Relaxed structures: SnGe4Si

One point defect at a time was put into SnGe4Si: Sn vacancy; Li interstitial. The perfect cell has 24 atoms. Its lattice was held, and the atoms relaxed.

A neutral Sn vacancy in SnGe4Si (C2), 24-atom cell, relaxed in PBEsol (GPAW):
23
Lattice="-8.4779 0 -0.0001 0 -8.4965 0 4.2074 4.2483 7.1767" pbc="T T T"
Ge -4.36 -0.927 0.101
Ge 0.579 -6.388 1.771
Ge -3.308 -6.116 1.77
Si -4.944 -4.283 1.783
Ge 0.771 -1.868 1.796
Si -0.712 0.036 1.905
Ge -3.9 -2.092 2.312
Ge 1.977 -5.093 3.491
Ge -6.078 -0.841 3.464
Ge -1.84 -5.116 3.607
Ge 0.057 -3.449 3.599
Ge -4.214 0.923 3.638
Ge -2.213 -0.666 3.707
Ge -4.925 -2.466 5.106
Si -3.557 -4.494 5.252
Ge -0.551 1.808 5.302
Ge -0.646 -1.818 5.39
Ge 3.135 2.259 5.496
Si 1.219 -0.085 5.586
Ge 3.747 -0.77 6.966
Sn -2.425 0.806 7.034
Sn 1.96 -3.576 7.052
Sn -2.088 -3.332 7.118

A neutral Li interstitial in SnGe4Si (C2), 24-atom cell, relaxed in PBEsol (GPAW):
25
Lattice="-8.4779 0 -0.0001 0 -8.4965 0 4.2074 4.2483 7.1767" pbc="T T T"
Li -4.239 -5.257 0
Ge 0 -5.047 0
Ge -4.239 -0.82 0
Sn -6.232 -7.595 0.054
Sn -2.047 -3.391 0.05
Ge 0.832 -1.78 1.728
Ge 0.726 -6.438 1.948
Si -0.714 0.094 1.898
Ge -3.376 -6.115 2.042
Ge -3.543 -2.201 1.953
Si -4.968 -4.167 2.106
Ge 0 -3.395 3.443
Ge -6.142 -0.754 3.485
Ge -2.336 -0.681 3.544
Ge -1.934 -4.929 3.632
Ge 1.872 -5.002 3.692
Ge -4.271 0.854 3.733
Ge -0.895 -1.866 5.134
Si 0.697 0.081 5.07
Ge -4.997 -2.19 5.228
Ge -0.727 2.047 5.223
Si -3.556 -4.154 5.278
Ge -5.103 2.469 5.449
Sn 1.961 -3.346 7.122
Sn -2.223 0.858 7.127
